Crystal record: PtIrCu2 (R3m)

This crystal was built from PtNiCu2 (R3m; itself made from Cu by substitution) by replacing Ni by Ir.

We optimised the atoms and lattice with plane-wave PBEsol in Quantum ESPRESSO, keeping the symmetry. For comparison we relaxed it with the machine-learned potential SevenNet-l3i5 and optB88-vdW (VASP).

Computing times, on virtual CPUs of a shared server
Method | k-points | One run
PBEsol (Quantum ESPRESSO) | 17×17×17 | 4.1 min on 8 CPUs
optB88-vdW (VASP) | 17×17×17 | not given
LAK (VASP) | 17×17×17 | not given
SevenNet-l3i5 | n/a | under 1 s on 1 CPU
One run is the wall time to compute the 4-atom cell from scratch, at fixed geometry with those k-points, plus any analysis of its bands, orbitals and charges, which differs between methods.

The density of states is a broadened average over interpolated bands, and can be 20% or more from the value at the Fermi level itself. The Fermi velocity is from interpolated bands, which at times puts it 10 to 20% too low.

The crystal is trigonal, R3m (No. 160, hexagonal axes), with a = 2.671 Å, c = 25.529 Å. Its sites are Ir 3a (0, 0, 0.7459); Cu 3a (0, 0, 0.9971), 3a (0, 0, 0.2538); Pt 3a (0, 0, 0.5032).

At 0 K, SevenNet-l3i5 finds no imaginary vibration in a supercell of 64 atoms. In PBEsol it is unstable against its elements.

Property | PBEsol | SevenNet-l3i5 | optB88-vdW
Formation energy (eV/atom) | 0.045 | 0.022 | 0.037
Volume per atom (Å³) | 13.15 | 13.85 | 13.80
Bulk modulus (GPa) | n/a | 222 | n/a
Density of states at E_F (states/eV per atom) | 0.94 | n/a | 0.99
Mean Fermi velocity (10⁵ m/s) | 3.5 | n/a | 3.4

It has no band gap in PBEsol, and the states at the Fermi level are mainly Ir d and Pt d.